Relaxed structures: La2In

Films of La2In with (001) faces were cut to different thicknesses. Each has the bulk's composition, and bare surfaces. The in-plane lattice was held at the bulk's, and all atoms relaxed.

La2In (Pnma), relaxed in PBEsol:
{"group": "Pnma", "cell": {"a": 6.92, "b": 5.526, "c": 9.766}, "sites": [["In", "4c", 0.24, 0.25, 0.0916], ["La", "4c", 0.0046, 0.75, 0.2096], ["La", "4c", 0.2274, 0.25, 0.4202]]}

The (001) surface of La2In (Pnma), 4.9 Å film, relaxed in PBEsol:
6
Lattice="6.9212 0 0 0 5.5255 0 0 0 16.3287" pbc="T T F"
La 5.32 4.144 6.38
In 1.805 4.144 6.828
La 3.441 1.381 7.904
La 6.902 1.381 8.424
In 5.265 4.144 9.501
La 1.86 4.144 9.949

The (001) surface of La2In (Pnma), 9.8 Å film, relaxed in PBEsol:
12
Lattice="6.9212 0 0 0 5.5255 0 0 0 21.211" pbc="T T F"
La 5.447 4.144 6.56
In 1.928 4.144 6.721
La 3.404 1.381 7.949
La 0.001 1.381 8.573
In 5.138 4.144 9.692
La 1.735 4.144 9.851
La 5.186 1.381 11.36
In 1.783 1.381 11.519
La 6.92 4.144 12.638
La 3.517 4.144 13.262
In 4.993 1.381 14.49
La 1.474 1.381 14.651

The (001) surface of La2In (Pnma), 14.6 Å film, relaxed in PBEsol:
18
Lattice="6.9212 0 0 0 5.5255 0 0 0 26.0932" pbc="T T F"
La 5.333 4.144 6.542
In 1.824 4.144 6.741
La 3.382 1.381 7.939
La 6.896 1.381 8.474
In 5.235 4.144 9.696
La 1.866 4.144 9.897
La 5.093 1.381 11.421
In 1.702 1.381 11.485
La 6.919 4.144 12.613
La 3.458 4.144 13.48
In 5.163 1.381 14.609
La 1.632 1.381 14.673
La 5.327 4.144 16.196
In 1.774 4.144 16.398
La 3.436 1.381 17.619
La 6.843 1.381 18.155
In 5.285 4.144 19.352
La 1.872 4.144 19.551

The (001) surface of La2In (Pnma), 19.5 Å film, relaxed in PBEsol:
24
Lattice="6.9212 0 0 0 5.5255 0 0 0 30.9755" pbc="T T F"
La 5.272 4.144 6.558
In 1.764 4.144 6.743
La 3.352 1.381 7.99
La 6.867 1.381 8.447
In 5.108 4.144 9.709
La 1.731 4.144 9.877
In 1.805 1.381 11.503
La 5.225 1.381 11.489
La 0.031 4.144 12.467
La 3.449 4.144 13.151
La 1.371 1.381 14.731
In 4.871 1.381 14.672
La 5.55 4.144 16.245
In 2.051 4.144 16.303
La 3.472 1.381 17.824
La 6.89 1.381 18.508
La 1.696 4.144 19.487
In 5.116 4.144 19.472
La 5.19 1.381 21.098
In 1.813 1.381 21.266
La 0.054 4.144 22.529
La 3.569 4.144 22.985
In 5.157 1.381 24.233
La 1.649 1.381 24.417
